Relaxed structures: Nb3CN2

In Nb3CN2, every Nb atom was replaced by Ti, Zr or Ta. Each began in the structure of Nb3CN2, and the atoms and the lattice relaxed within its symmetry.

Nb3CN2 (Cm), relaxed in PBEsol (our DFT code):
{"group": "Cm", "cell": {"a": 7.668, "b": 2.967, "c": 5.869, "beta": 103.04}, "sites": [["C", "2a", 0.2769, 0.5, 0.4456], ["N", "2a", 0.1118, 0, 0.7794], ["N", "2a", 0.4446, 0, 0.1084], ["Nb", "2a", 0.0559, 0, 0.3893], ["Nb", "2a", 0.2229, 0.5, 0.0557], ["Nb", "2a", 0.3879, 0, 0.7216]]}

Nb3CN2 (Cm), relaxed in BLYP (VASP):
{"group": "Cm", "cell": {"a": 7.871, "b": 3.05, "c": 6.03, "beta": 103.22}, "sites": [["C", "2a", 0.2769, 0.5, 0.4459], ["N", "2a", 0.1119, 0, 0.7796], ["N", "2a", 0.4445, 0, 0.1079], ["Nb", "2a", 0.0564, 0, 0.3896], ["Nb", "2a", 0.223, 0.5, 0.0565], ["Nb", "2a", 0.3873, 0, 0.7206]]}

Nb3CN2 (Cm), relaxed in SOGGA11 (VASP):
{"group": "Cm", "cell": {"a": 7.652, "b": 2.972, "c": 5.87, "beta": 103.36}, "sites": [["C", "2a", 0.2767, 0.5, 0.4458], ["N", "2a", 0.112, 0, 0.7796], ["N", "2a", 0.4446, 0, 0.108], ["Nb", "2a", 0.0558, 0, 0.3889], ["Nb", "2a", 0.2229, 0.5, 0.0549], ["Nb", "2a", 0.3879, 0, 0.7226]]}

Ti3CN2 (Cm), relaxed in r2SCAN (our DFT code):
{"group": "Cm", "cell": {"a": 7.378, "b": 2.94, "c": 5.77, "beta": 105.54}, "sites": [["C", "2a", 0.2753, 0.5, 0.4474], ["N", "2a", 0.1139, 0, 0.7826], ["N", "2a", 0.444, 0, 0.1034], ["Ti", "2a", 0.0573, 0, 0.3897], ["Ti", "2a", 0.2226, 0.5, 0.0534], ["Ti", "2a", 0.3869, 0, 0.7236]]}

Ti3CN2 (Cm), relaxed in PBEsol (our DFT code):
{"group": "Cm", "cell": {"a": 7.339, "b": 2.914, "c": 5.725, "beta": 105.23}, "sites": [["C", "2a", 0.2755, 0.5, 0.4468], ["N", "2a", 0.1132, 0, 0.7818], ["N", "2a", 0.4445, 0, 0.1044], ["Ti", "2a", 0.0564, 0, 0.3898], ["Ti", "2a", 0.2227, 0.5, 0.0528], ["Ti", "2a", 0.3877, 0, 0.7244]]}

Ti3CN2 (Cm), relaxed in SOGGA11 (VASP):
{"group": "Cm", "cell": {"a": 7.408, "b": 2.955, "c": 5.802, "beta": 105.37}, "sites": [["C", "2a", 0.2751, 0.5, 0.4474], ["N", "2a", 0.1134, 0, 0.7825], ["N", "2a", 0.4445, 0, 0.1035], ["Ti", "2a", 0.0565, 0, 0.3893], ["Ti", "2a", 0.2225, 0.5, 0.0518], ["Ti", "2a", 0.388, 0, 0.7256]]}

Zr3CN2 (Cm), relaxed in PBEsol (our DFT code):
{"group": "Cm", "cell": {"a": 7.927, "b": 3.154, "c": 6.188, "beta": 105.21}, "sites": [["C", "2a", 0.2749, 0.5, 0.4469], ["N", "2a", 0.1142, 0, 0.7833], ["N", "2a", 0.4439, 0, 0.1034], ["Zr", "2a", 0.0564, 0, 0.3902], ["Zr", "2a", 0.2228, 0.5, 0.0536], ["Zr", "2a", 0.3878, 0, 0.7225]]}

Zr3CN2 (Cm), relaxed in BLYP (VASP):
{"group": "Cm", "cell": {"a": 8.075, "b": 3.232, "c": 6.348, "beta": 105.4}, "sites": [["C", "2a", 0.2746, 0.5, 0.4478], ["N", "2a", 0.1151, 0, 0.7839], ["N", "2a", 0.4433, 0, 0.1019], ["Zr", "2a", 0.0575, 0, 0.39], ["Zr", "2a", 0.2226, 0.5, 0.0543], ["Zr", "2a", 0.387, 0, 0.7221]]}

Zr3CN2 (Cm), relaxed in SOGGA11 (VASP):
{"group": "Cm", "cell": {"a": 7.918, "b": 3.175, "c": 6.22, "beta": 105.65}, "sites": [["C", "2a", 0.2749, 0.5, 0.447], ["N", "2a", 0.1144, 0, 0.7842], ["N", "2a", 0.4437, 0, 0.1027], ["Zr", "2a", 0.0562, 0, 0.3895], ["Zr", "2a", 0.2227, 0.5, 0.0528], ["Zr", "2a", 0.3881, 0, 0.7238]]}

Ta3CN2 (Cm), relaxed in r2SCAN (our DFT code):
{"group": "Cm", "cell": {"a": 7.711, "b": 2.973, "c": 5.89, "beta": 102.69}, "sites": [["C", "2a", 0.2771, 0.5, 0.4457], ["N", "2a", 0.1116, 0, 0.7802], ["N", "2a", 0.4446, 0, 0.1074], ["Ta", "2a", 0.0565, 0, 0.3894], ["Ta", "2a", 0.2228, 0.5, 0.0568], ["Ta", "2a", 0.3873, 0, 0.7204]]}

Ta3CN2 (Cm), relaxed in SOGGA11 (VASP):
{"group": "Cm", "cell": {"a": 7.724, "b": 2.986, "c": 5.91, "beta": 102.92}, "sites": [["C", "2a", 0.2771, 0.5, 0.4457], ["N", "2a", 0.1117, 0, 0.7801], ["N", "2a", 0.4446, 0, 0.1076], ["Ta", "2a", 0.0561, 0, 0.389], ["Ta", "2a", 0.2228, 0.5, 0.0557], ["Ta", "2a", 0.3877, 0, 0.7218]]}

Zr3CN2 (Cm), held on the lattice of Nb3CN2, relaxed in r2SCAN (our DFT code):
{"group": "Cm", "cell": {"a": 7.717, "b": 2.988, "c": 5.91, "beta": 103.13}, "sites": [["C", "2a", 0.2754, 0.5, 0.4457], ["N", "2a", 0.1133, 0, 0.7823], ["N", "2a", 0.4443, 0, 0.1055], ["Zr", "2a", 0.0557, 0, 0.3901], ["Zr", "2a", 0.223, 0.5, 0.0547], ["Zr", "2a", 0.3883, 0, 0.7218]]}

Zr3CN2 (Cm), held on the lattice of Nb3CN2, relaxed in PBEsol (our DFT code):
{"group": "Cm", "cell": {"a": 7.668, "b": 2.967, "c": 5.869, "beta": 103.04}, "sites": [["C", "2a", 0.2754, 0.5, 0.4456], ["N", "2a", 0.1129, 0, 0.7818], ["N", "2a", 0.4448, 0, 0.1061], ["Zr", "2a", 0.0553, 0, 0.3902], ["Zr", "2a", 0.223, 0.5, 0.0541], ["Zr", "2a", 0.3886, 0, 0.7223]]}

Zr3CN2 (Cm), held on the lattice of Nb3CN2, relaxed in SOGGA11 (VASP):
{"group": "Cm", "cell": {"a": 7.652, "b": 2.972, "c": 5.87, "beta": 103.36}, "sites": [["C", "2a", 0.2755, 0.5, 0.4456], ["N", "2a", 0.1129, 0, 0.7818], ["N", "2a", 0.4447, 0, 0.1061], ["Zr", "2a", 0.0551, 0, 0.3897], ["Zr", "2a", 0.223, 0.5, 0.0536], ["Zr", "2a", 0.3888, 0, 0.7232]]}
